Relaxed structures: RuNiSi4

In strained RuNiSi4, one Ru atom in 4 was replaced by Ir or Pt. All runs used one cell of 24 atoms, in which the atoms and the lattice normal to the strained plane relaxed.

RuNiSi4 (Cmmm), under +3% of biaxial strain in the (110) plane ({100} on the underlying cubic axes), relaxed in PBE (VASP):
{"group": "Cmmm", "cell": {"a": 5.285, "b": 5.655, "c": 5.846}, "sites": [["Ni", "2c", 0, 0.5, 0.5], ["Ru", "2a", 0, 0, 0], ["Si", "8m", 0.25, 0.25, 0.2632]]}

Ir substituting for Ru in RuNiSi4 (Cmmm), under +3% of biaxial strain in the (110) plane ({100} on the underlying cubic axes), 1 in 4, relaxed in PBE (VASP):
{"group": "Fmmm", "cell": {"a": 10.606, "b": 11.31, "c": 11.692}, "sites": [["Ir", "4a", 0, 0, 0], ["Ni", "8c", 0, 0.25, 0.25], ["Ni", "8d", 0.25, 0, 0.25], ["Ru", "4b", 0, 0, 0.5], ["Ru", "8e", 0.25, 0.25, 0], ["Si", "32p", 0.1251, 0.1248, 0.3694], ["Si", "32p", 0.1262, 0.1261, 0.1322]]}

Pt substituting for Ru in RuNiSi4 (Cmmm), under +3% of biaxial strain in the (110) plane ({100} on the underlying cubic axes), 1 in 4, relaxed in PBE (VASP):
{"group": "Fmmm", "cell": {"a": 10.646, "b": 11.31, "c": 11.692}, "sites": [["Ni", "8c", 0, 0.25, 0.25], ["Ni", "8d", 0.25, 0, 0.25], ["Pt", "4a", 0, 0, 0], ["Ru", "4b", 0, 0, 0.5], ["Ru", "8e", 0.25, 0.25, 0], ["Si", "32p", 0.1249, 0.1244, 0.3705], ["Si", "32p", 0.1274, 0.1278, 0.1338]]}
